LaSc3As2P2 (Cmm2)

This crystal was modelled from LaY3As4 (Cmmm) by replacing Y by Sc, then making a 2 + 2 superlattice of As and P (001) planes ({110} on the underlying cubic axes).

r2SCAN: meta-GGA DFT (VASP), gave the structure
PBEsol: plane-wave DFT (VASP), relaxed for itself
MACE-MPA-0: machine-learned potential, relaxed for itself

Computing times, on virtual CPUs of a shared Intel Xeon server
Method | k-points | One run
r2SCAN (VASP) | 5×5×4 | 14 min on 16 CPUs
PBEsol (VASP) | 5×5×4 | 3.6 min on 6 CPUs
HSE06 (VASP) | 6×6×4 | 78 min on 16 CPUs
MACE-MPA-0 | n/a | under 1 s on 1 CPU
One run is the wall time to compute the 16-atom cell from scratch, at fixed geometry with those k-points, plus any analysis of its bands, orbitals and charges, which differs between methods. HSE06 (VASP) takes its exact exchange from every second k-point along each axis.

The formation energy's elemental references include orthorhombic P. The density of states is a broadened average over interpolated bands, and can be 20% or more from the value at the Fermi level itself. The k-mesh alone can make changes of about 3% in the density of states, so its trend here is hardly resolved.

{"space_group": "Cmm2 (No. 35)", "abc_angstrom": [7.914, 11.203, 7.938], "angles": [90, 90, 90], "sites": [["P", "4d", 0.2693, 0, 0.7491], ["As", "4d", 0.2712, 0, 0.2506], ["As", "4e", 0, 0.2598, 0.999], ["P", "4e", 0, 0.2595, 0.5012], ["Sc", "2b", 0, 0.5, 0.9914], ["Sc", "2b", 0, 0.5, 0.5081], ["Sc", "4c", 0.25, 0.25, 0.7436], ["Sc", "4c", 0.25, 0.25, 0.2566], ["La", "2a", 0, 0, 0.9963], ["La", "2a", 0, 0, 0.5038]]}

Method | Formation energy (eV/atom) | Volume per atom (Å³) | Bulk modulus (GPa) | Density of states within 0.4 eV of E_F (states/eV per atom)
r2SCAN | −1.620 | 21.99 | n/a | 0.11
PBEsol | −1.421 | 21.14 | n/a | 0.16
MACE-MPA-0 | −1.403 | 21.88 | 83 | n/a

It has no band gap in r2SCAN, and the states at the Fermi level are mainly Sc d and As p. It has none in HSE06 either. PBEsol in the program GPAW has no result, as it didn't converge within the allowed steps.

At 0 K, MACE-MPA-0 finds no imaginary vibration in a supercell of 64 atoms.